Relaxed structures: GeSb2STe3

In GeSb2STe3, one Ge atom in 4 was replaced by Ga, Au or Bi. All runs used one cell of 28 atoms, in which the atoms and the lattice relaxed.

GeSb2STe3 (R3m), relaxed in r2SCAN+rVV10:
{"group": "R3m", "cell": {"a": 4.152, "c": 41.001}, "sites": [["Ge", "3a", 0, 0, 0.4276], ["S", "3a", 0, 0, 0.289], ["Sb", "3a", 0, 0, 0.5811], ["Sb", "3a", 0, 0, 0.9958], ["Te", "3a", 0, 0, 0.1291], ["Te", "3a", 0, 0, 0.7053], ["Te", "3a", 0, 0, 0.8721]]}

GeSb2STe3 (R3m), relaxed in rVV10:
{"group": "R3m", "cell": {"a": 4.247, "c": 41.09}, "sites": [["Ge", "3a", 0, 0, 0.5702], ["S", "3a", 0, 0, 0.7117], ["Sb", "3a", 0, 0, 0.0046], ["Sb", "3a", 0, 0, 0.4207], ["Te", "3a", 0, 0, 0.1301], ["Te", "3a", 0, 0, 0.2946], ["Te", "3a", 0, 0, 0.8681]]}

Ga substituting for Ge in GeSb2STe3 (R3m), 1 in 4, relaxed in r2SCAN+rVV10:
{"group": "R3m", "cell": {"a": 8.288, "c": 40.81}, "sites": [["Ga", "3a", 0, 0, 0.5715], ["Ge", "9b", 0.0005, 0.5002, 0.5726], ["S", "3a", 0, 0, 0.7117], ["S", "9b", 0.1689, 0.3377, 0.0441], ["Sb", "3a", 0, 0, 0.002], ["Sb", "3a", 0, 0, 0.4185], ["Sb", "9b", 0.0003, 0.5001, 0.4196], ["Sb", "9b", 0.0006, 0.5003, 0.0044], ["Te", "3a", 0, 0, 0.1289], ["Te", "3a", 0, 0, 0.2946], ["Te", "3a", 0, 0, 0.8706], ["Te", "9b", 0.0016, 0.5008, 0.8715], ["Te", "9b", 0.004, 0.502, 0.2935], ["Te", "9b", 0.1668, 0.3336, 0.4618]]}

Ga substituting for Ge in GeSb2STe3 (R3m), 1 in 4, relaxed in rVV10:
{"group": "R3m", "cell": {"a": 8.491, "c": 40.99}, "sites": [["Ga", "3a", 0, 0, 0.4317], ["Ge", "9b", 0.1668, 0.3335, 0.7627], ["S", "3a", 0, 0, 0.2878], ["S", "9b", 0.0027, 0.5014, 0.2885], ["Sb", "3a", 0, 0, 0.5797], ["Sb", "3a", 0, 0, 0.9967], ["Sb", "9b", 0.0001, 0.5001, 0.579], ["Sb", "9b", 0.1669, 0.3338, 0.3285], ["Te", "3a", 0, 0, 0.1318], ["Te", "3a", 0, 0, 0.7053], ["Te", "3a", 0, 0, 0.8692], ["Te", "9b", 0.0002, 0.5001, 0.8698], ["Te", "9b", 0.1681, 0.3363, 0.0394], ["Te", "9b", 0.1686, 0.3371, 0.4646]]}

Au substituting for Ge in GeSb2STe3 (R3m), 1 in 4, relaxed in r2SCAN+rVV10 (doubtful):
{"group": "R3m", "cell": {"a": 8.309, "c": 40.897}, "sites": [["Au", "3a", 0, 0, 0.4484], ["Ge", "9b", 0.0024, 0.5012, 0.4265], ["S", "3a", 0, 0, 0.2878], ["S", "9b", 0.0019, 0.5009, 0.2881], ["Sb", "3a", 0, 0, 0.5801], ["Sb", "3a", 0, 0, 0.9967], ["Sb", "9b", 0.0001, 0.5, 0.5803], ["Sb", "9b", 0.0002, 0.5001, 0.9948], ["Te", "3a", 0, 0, 0.1285], ["Te", "3a", 0, 0, 0.7045], ["Te", "3a", 0, 0, 0.8718], ["Te", "9b", 0.0004, 0.5002, 0.8708], ["Te", "9b", 0.1692, 0.3383, 0.0384], ["Te", "9b", 0.1783, 0.3566, 0.462]]}

Au substituting for Ge in GeSb2STe3 (R3m), 1 in 4, relaxed in rVV10:
{"group": "R3m", "cell": {"a": 8.496, "c": 41.026}, "sites": [["Au", "3a", 0, 0, 0.9464], ["Ge", "9b", 0.001, 0.5005, 0.9283], ["S", "3a", 0, 0, 0.7874], ["S", "9b", 0.0024, 0.5012, 0.7878], ["Sb", "3a", 0, 0, 0.079], ["Sb", "3a", 0, 0, 0.4971], ["Sb", "9b", 0.0002, 0.5001, 0.4947], ["Sb", "9b", 0.1667, 0.3335, 0.4121], ["Te", "3a", 0, 0, 0.2048], ["Te", "3a", 0, 0, 0.3699], ["Te", "3a", 0, 0, 0.6312], ["Te", "9b", 0.1667, 0.3335, 0.7024], ["Te", "9b", 0.1695, 0.339, 0.5389], ["Te", "9b", 0.1767, 0.3534, 0.9639]]}

Bi substituting for Ge in GeSb2STe3 (R3m), 1 in 4, relaxed in r2SCAN+rVV10:
{"group": "R3m", "cell": {"a": 8.406, "c": 40.913}, "sites": [["Bi", "3a", 0, 0, 0.0741], ["Ge", "9b", 0.1672, 0.3345, 0.4062], ["S", "3a", 0, 0, 0.2105], ["S", "9b", 0.0045, 0.5023, 0.2106], ["Sb", "3a", 0, 0, 0.5087], ["Sb", "3a", 0, 0, 0.9185], ["Sb", "9b", 0.0014, 0.5007, 0.9182], ["Sb", "9b", 0.1668, 0.3337, 0.8378], ["Te", "3a", 0, 0, 0.3717], ["Te", "3a", 0, 0, 0.6262], ["Te", "3a", 0, 0, 0.7952], ["Te", "9b", 0.0002, 0.5001, 0.6266], ["Te", "9b", 0.0173, 0.5087, 0.3696], ["Te", "9b", 0.1697, 0.3393, 0.1295]]}

Bi substituting for Ge in GeSb2STe3 (R3m), 1 in 4, relaxed in rVV10:
{"group": "R3m", "cell": {"a": 8.576, "c": 41.082}, "sites": [["Bi", "3a", 0, 0, 0.572], ["Ge", "9b", 0, 0.5, 0.5706], ["S", "3a", 0, 0, 0.7113], ["S", "9b", 0.0059, 0.503, 0.7113], ["Sb", "3a", 0, 0, 0.0089], ["Sb", "3a", 0, 0, 0.4214], ["Sb", "9b", 0.0016, 0.5008, 0.4201], ["Sb", "9b", 0.1669, 0.3337, 0.3378], ["Te", "3a", 0, 0, 0.1286], ["Te", "3a", 0, 0, 0.2948], ["Te", "3a", 0, 0, 0.8685], ["Te", "9b", 0.0154, 0.5077, 0.8668], ["Te", "9b", 0.1669, 0.3338, 0.4626], ["Te", "9b", 0.1695, 0.3389, 0.6289]]}
